Relaxed structures: TiHf2NbC4

One point defect at a time was put into TiHf2NbC4: C vacancy (next to 6 Hf); Ti-on-Nb antisite; Hf-on-Nb antisite. The perfect cell has 32 atoms. Its lattice was held, and the atoms relaxed.

A neutral C vacancy (next to 6 Hf) in TiHf2NbC4 (R3m), 32-atom cell, relaxed in r2SCAN:
{"group": "R3m", "cell": {"a": 6.409, "c": 31.273}, "sites": [["C", "3a", 0, 0, 0.3733], ["C", "3a", 0, 0, 0.6233], ["C", "3a", 0, 0, 0.8774], ["C", "9b", 0.0001, 0.5, 0.1253], ["C", "9b", 0.0009, 0.5004, 0.6236], ["C", "9b", 0.0016, 0.5008, 0.8781], ["C", "9b", 0.1671, 0.3342, 0.7057], ["Hf", "3a", 0, 0, 0.5018], ["Hf", "3a", 0, 0, 0.7501], ["Hf", "9b", 0.0077, 0.5039, 0.5044], ["Hf", "9b", 0.1705, 0.341, 0.0806], ["Nb", "3a", 0, 0, 0.9975], ["Nb", "9b", 0.1675, 0.3351, 0.3305], ["Ti", "3a", 0, 0, 0.251], ["Ti", "9b", 0.0034, 0.5017, 0.252]]}

A neutral C vacancy (next to 6 Hf) in TiHf2NbC4 (R3m), 32-atom cell, relaxed in PBEsol:
{"group": "R3m", "cell": {"a": 6.363, "c": 31.033}, "sites": [["C", "3a", 0, 0, 0.3731], ["C", "3a", 0, 0, 0.6233], ["C", "3a", 0, 0, 0.8777], ["C", "9b", 0, 0.5, 0.1253], ["C", "9b", 0.0007, 0.5004, 0.6234], ["C", "9b", 0.0013, 0.5007, 0.8784], ["C", "9b", 0.167, 0.3341, 0.7055], ["Hf", "3a", 0, 0, 0.502], ["Hf", "3a", 0, 0, 0.7499], ["Hf", "9b", 0.0072, 0.5036, 0.5043], ["Hf", "9b", 0.1703, 0.3405, 0.0806], ["Nb", "3a", 0, 0, 0.9974], ["Nb", "9b", 0.1674, 0.3348, 0.3305], ["Ti", "3a", 0, 0, 0.251], ["Ti", "9b", 0.003, 0.5015, 0.252]]}

A neutral Ti-on-Nb antisite in TiHf2NbC4 (R3m), 32-atom cell, relaxed in r2SCAN:
{"group": "R3m", "cell": {"a": 6.409, "c": 31.273}, "sites": [["C", "3a", 0, 0, 0.1252], ["C", "3a", 0, 0, 0.372], ["C", "3a", 0, 0, 0.6239], ["C", "3a", 0, 0, 0.8787], ["C", "9b", 0.0007, 0.5004, 0.8786], ["C", "9b", 0.0022, 0.5011, 0.6243], ["C", "9b", 0.1667, 0.3335, 0.4585], ["C", "9b", 0.1674, 0.3347, 0.7051], ["Hf", "3a", 0, 0, 0.5025], ["Hf", "3a", 0, 0, 0.7493], ["Hf", "9b", 0.0001, 0.5, 0.5024], ["Hf", "9b", 0.0006, 0.5003, 0.749], ["Nb", "9b", 0.0001, 0.5, 0.9974], ["Ti", "3a", 0, 0, 0.2507], ["Ti", "3a", 0, 0, 0.9977], ["Ti", "9b", 0.1674, 0.3348, 0.5847]]}

A neutral Ti-on-Nb antisite in TiHf2NbC4 (R3m), 32-atom cell, relaxed in PBEsol:
{"group": "R3m", "cell": {"a": 6.363, "c": 31.033}, "sites": [["C", "3a", 0, 0, 0.1252], ["C", "3a", 0, 0, 0.3719], ["C", "3a", 0, 0, 0.6237], ["C", "3a", 0, 0, 0.879], ["C", "9b", 0.0006, 0.5003, 0.8789], ["C", "9b", 0.0026, 0.5013, 0.6242], ["C", "9b", 0.1667, 0.3335, 0.4586], ["C", "9b", 0.1675, 0.3351, 0.7049], ["Hf", "3a", 0, 0, 0.5025], ["Hf", "3a", 0, 0, 0.7491], ["Hf", "9b", 0, 0.5, 0.5025], ["Hf", "9b", 0.0006, 0.5003, 0.7489], ["Nb", "9b", 0, 0.5, 0.9973], ["Ti", "3a", 0, 0, 0.2509], ["Ti", "3a", 0, 0, 0.9976], ["Ti", "9b", 0.1673, 0.3346, 0.5847]]}

A neutral Hf-on-Nb antisite in TiHf2NbC4 (R3m), 32-atom cell, relaxed in r2SCAN:
{"group": "R3m", "cell": {"a": 6.409, "c": 31.273}, "sites": [["C", "3a", 0, 0, 0.1254], ["C", "3a", 0, 0, 0.3722], ["C", "3a", 0, 0, 0.6237], ["C", "3a", 0, 0, 0.8785], ["C", "9b", 0.0003, 0.5002, 0.1254], ["C", "9b", 0.0037, 0.5019, 0.3726], ["C", "9b", 0.1669, 0.3338, 0.2118], ["C", "9b", 0.169, 0.338, 0.9568], ["Hf", "3a", 0, 0, 0.5024], ["Hf", "3a", 0, 0, 0.7498], ["Hf", "3a", 0, 0, 0.9976], ["Hf", "9b", 0.0001, 0.5, 0.5025], ["Hf", "9b", 0.1668, 0.3336, 0.0829], ["Nb", "9b", 0.0002, 0.5001, 0.9974], ["Ti", "3a", 0, 0, 0.2505], ["Ti", "9b", 0.0013, 0.5007, 0.2507]]}

A neutral Hf-on-Nb antisite in TiHf2NbC4 (R3m), 32-atom cell, relaxed in PBEsol:
{"group": "R3m", "cell": {"a": 6.363, "c": 31.033}, "sites": [["C", "3a", 0, 0, 0.1255], ["C", "3a", 0, 0, 0.3721], ["C", "3a", 0, 0, 0.6235], ["C", "3a", 0, 0, 0.8788], ["C", "9b", 0.0003, 0.5001, 0.1255], ["C", "9b", 0.0039, 0.502, 0.3724], ["C", "9b", 0.1669, 0.3337, 0.212], ["C", "9b", 0.169, 0.338, 0.9566], ["Hf", "3a", 0, 0, 0.5024], ["Hf", "3a", 0, 0, 0.7498], ["Hf", "3a", 0, 0, 0.9975], ["Hf", "9b", 0.0001, 0.5, 0.5025], ["Hf", "9b", 0.1668, 0.3337, 0.0828], ["Nb", "9b", 0.0001, 0.5001, 0.9973], ["Ti", "3a", 0, 0, 0.2506], ["Ti", "9b", 0.0012, 0.5006, 0.2508]]}
